Relaxed structures: Bi3SbS3Te3

Sheets with different numbers of (001) layers were taken from layered Bi3SbS3Te3, stacked as in the bulk. Indices refer to the conventional cell of the ordered crystal (Pm). Each sheet stands free in vacuum, and its atoms and in-plane lattice relaxed.

A sheet of Bi3SbS3Te3 (Pm), 1 layer, relaxed in PBE+D3(BJ) (VASP):
10
Lattice="7.1619 0 0 0 4.1304 0 0 0 20.1544" pbc="T T F"
Te 2.401 0 6.517
Te 5.96 2.065 6.543
Bi 4.768 0 8.403
Bi 1.2 2.065 8.356
S 0.008 0 10.125
S 3.578 2.065 10.182
Sb 2.348 0 11.881
Bi 6.002 2.065 11.904
S 1.261 2.065 13.218
Te 4.702 0 13.709

A sheet of Bi3SbS3Te3 (Pm), 2 layers, relaxed in PBE+D3(BJ) (VASP):
20
Lattice="7.1727 0 0 0 4.1384 0 0 0 29.8531" pbc="T T F"
Te 2.414 0 6.492
Te 5.971 2.069 6.528
Bi 1.213 2.069 8.328
Bi 4.78 0 8.384
S 0.022 0 10.082
S 3.58 2.069 10.17
Sb 2.355 0 11.851
Bi 6.034 2.069 11.853
S 1.264 2.069 13.204
Te 4.731 0 13.653
Te 0.051 0 16.22
Te 3.51 2.069 16.309
Bi 5.974 2.069 18.036
Bi 2.361 0 18.195
S 4.799 0 19.838
S 1.159 2.069 19.925
Sb 7.112 0 21.609
Bi 3.615 2.069 21.621
S 6.026 2.069 22.941
Te 2.316 0 23.42
